Computed properties of Sc2FeIr2CoAl2 (P-4m2)

This crystal was built from Ti2FeIr2CoAl2 (P-4m2) by replacing Ti by Sc.

Our DFT code relaxed the cell in PBEsol, with our DFT code's soft PAW datasets, plane waves to 420 eV, Gaussian smearing of 0.1 eV. That geometry also served for r2SCAN (VASP). A copy was also relaxed with the hybrid HSE06 (our DFT code) and the machine-learned potential MACE-MPA-0.

Computing times, on virtual CPUs of a shared Intel Xeon server
Method | k-points | One run
PBEsol (our DFT code) | 10×10×7 | 2.4 min on 2 CPUs
r2SCAN (VASP) | 10×10×7 | not given
HSE06 (our DFT code) | 8×8×6 | 3 min on 12 CPUs
MACE-MPA-0 | n/a | under 1 s on 1 CPU
PBEsol+DMFT (w2dynamics) | 10×10×8 | not given
One run is the wall time to compute the 8-atom cell from scratch, at fixed geometry with those k-points, plus any analysis of its bands, orbitals and charges, which differs between methods. DMFT's k-points and times are for primitive cells, which can have fewer atoms, and one run covers its bands and all the iterations of its loop.

HSE06 tends to make a metal's bands too wide and its moments too large, so a GGA is often nearer to measurement. The density of states is a broadened average over interpolated bands, and can be 20% or more from the value at the Fermi level itself. Bulk Sc2FeIr2CoAl2 was computed with parallel spins. At its relaxed geometry under PBEsol, one antiparallel start ends within 15 meV per magnetic atom, so the true order is left open.

data_Sc2FeIr2CoAl2
_symmetry_space_group_name_H-M 'P-4m2'
_symmetry_Int_Tables_number 115
_cell_length_a 4.289
_cell_length_b 4.289
_cell_length_c 6.063
_cell_angle_alpha 90
_cell_angle_beta 90
_cell_angle_gamma 90
loop_
_atom_site_label
_atom_site_fract_x
_atom_site_fract_y
_atom_site_fract_z
Al1 0.5 0 0.2477
Sc1 0 0.5 0.2499
Fe1 0 0 0
Co1 0.5 0.5 0.5
Ir1 0.5 0.5 0
Ir2 0 0 0.5

Property | Method and value
Formation energy (eV/atom) | PBEsol gives −0.679, MACE-MPA-0 gives −0.679
Spin moment per atom (μB) | PBEsol gives 0.07, HSE06 gives 0.16, r2SCAN gives 0.29
Volume per atom (Å³) | PBEsol gives 13.94, MACE-MPA-0 gives 14.58
Bulk modulus (GPa) | MACE-MPA-0 gives 158
Density of states at E_F (states/eV per atom) | PBEsol gives 0.78, HSE06 gives 0.35, r2SCAN gives 0.62

It has no band gap in PBEsol. It has none in HSE06 either. Dynamical mean-field theory (PBEsol+DMFT in w2dynamics; U = 7.3 eV and J = 0.88 eV on Co d; U = 6.6 eV and J = 0.82 eV on Fe d) describes the paramagnet at 600 K. Such results depend on U and J. The paramagnet is a Fermi liquid. It has a mass enhancement of 1.7 and unscreened d moments of up to 0.9 μB.

At 0 K, MACE-MPA-0 finds no imaginary vibration in a supercell of 64 atoms.